Crystal record: MoPd2Co3Si3 (Amm2)

MoPd2Co3Si3 was modelled from RuPd2Ni3Si3 (Amm2; itself made from PdNiSi by substitution) by replacing Ni by Co, then replacing Ru by Mo.

Method
PBEsol: plane-wave DFT (GPAW), gave the structure
MACE-MPA-0: machine-learned potential, relaxed for itself

Computing times, on virtual CPUs of a shared Intel Xeon server
Method | k-points | One run
PBEsol (GPAW) | 9×6×6 | 2.2 min on 8 CPUs
revTPSS (VASP) | 9×6×6 | not given
MACE-MPA-0 | n/a | under 1 s on 1 CPU
One run is the wall time to compute the 9-atom cell from scratch, at fixed geometry with those k-points, plus any analysis of its bands, orbitals and charges, which differs between methods.

The properties listed below are for a state with no moment on Co. The density of states is a broadened average over interpolated bands, and can be 20% or more from the value at the Fermi level itself.

Structure
data_MoPd2Co3Si3
_symmetry_space_group_name_H-M 'Amm2'
_symmetry_Int_Tables_number 38
_cell_length_a 3.667
_cell_length_b 10.339
_cell_length_c 5.857
_cell_angle_alpha 90
_cell_angle_beta 90
_cell_angle_gamma 90
loop_
_atom_site_label
_atom_site_fract_x
_atom_site_fract_y
_atom_site_fract_z
Si1 0 0.3255 0.0029
Si2 0.5 0 0.9985
Co1 0 0.3806 0.3746
Co2 0 0 0.2704
Mo1 0.5 0 0.5671
Pd1 0.5 0.2054 0.2045

Properties
Property | PBEsol | MACE-MPA-0
Formation energy (eV/atom) | −0.501 | −0.453
Volume per atom (Å³) | 12.34 | 12.39
Bulk modulus (GPa) | n/a | 207
Density of states at E_F (states/eV per atom) | 0.74 | n/a

It has no band gap in PBEsol, and the states at the Fermi level are mainly Co d and Mo d.

Stability
At 0 K, MACE-MPA-0 finds no imaginary vibration in a supercell of 72 atoms.